Relaxed structures: Zn4SSe2Te

In Zn4SSe2Te, every Zn atom was replaced by Mg or Cd. Each began in the structure of Zn4SSe2Te, and the atoms and the lattice relaxed within its symmetry.

Zn4SSe2Te (Pm), relaxed in PBEsol:
{"group": "Pm", "cell": {"a": 6.569, "b": 4.007, "c": 6.935, "beta": 90.08}, "sites": [["S", "1a", 0.1221, 0, 0.3293], ["Se", "1a", 0.6275, 0, 0.6585], ["Se", "1b", 0.6226, 0.5, 0.1765], ["Te", "1b", 0.1292, 0.5, 0.8365], ["Zn", "1a", 0.4798, 0, 0.3331], ["Zn", "1a", 0.9972, 0, 0.6405], ["Zn", "1b", 0.5246, 0.5, 0.8352], ["Zn", "1b", 0.9969, 0.5, 0.1904]]}

Mg4SSe2Te (Pm), relaxed in PBEsol:
{"group": "Pm", "cell": {"a": 6.812, "b": 4.253, "c": 7.39, "beta": 90.13}, "sites": [["Mg", "1a", 0.481, 0, 0.3312], ["Mg", "1a", 0.9979, 0, 0.6399], ["Mg", "1b", 0.536, 0.5, 0.8349], ["Mg", "1b", 0.9982, 0.5, 0.1934], ["S", "1a", 0.1184, 0, 0.329], ["Se", "1a", 0.6223, 0, 0.6556], ["Se", "1b", 0.6187, 0.5, 0.1767], ["Te", "1b", 0.1275, 0.5, 0.8392]]}

Cd4SSe2Te (Pm), relaxed in PBEsol:
{"group": "Pm", "cell": {"a": 7.057, "b": 4.327, "c": 7.496, "beta": 90.12}, "sites": [["Cd", "1a", 0.4809, 0, 0.3321], ["Cd", "1a", 0.9986, 0, 0.6435], ["Cd", "1b", 0.5256, 0.5, 0.8353], ["Cd", "1b", 0.9966, 0.5, 0.1886], ["S", "1a", 0.1209, 0, 0.3286], ["Se", "1a", 0.6263, 0, 0.658], ["Se", "1b", 0.6216, 0.5, 0.1761], ["Te", "1b", 0.1294, 0.5, 0.8379]]}
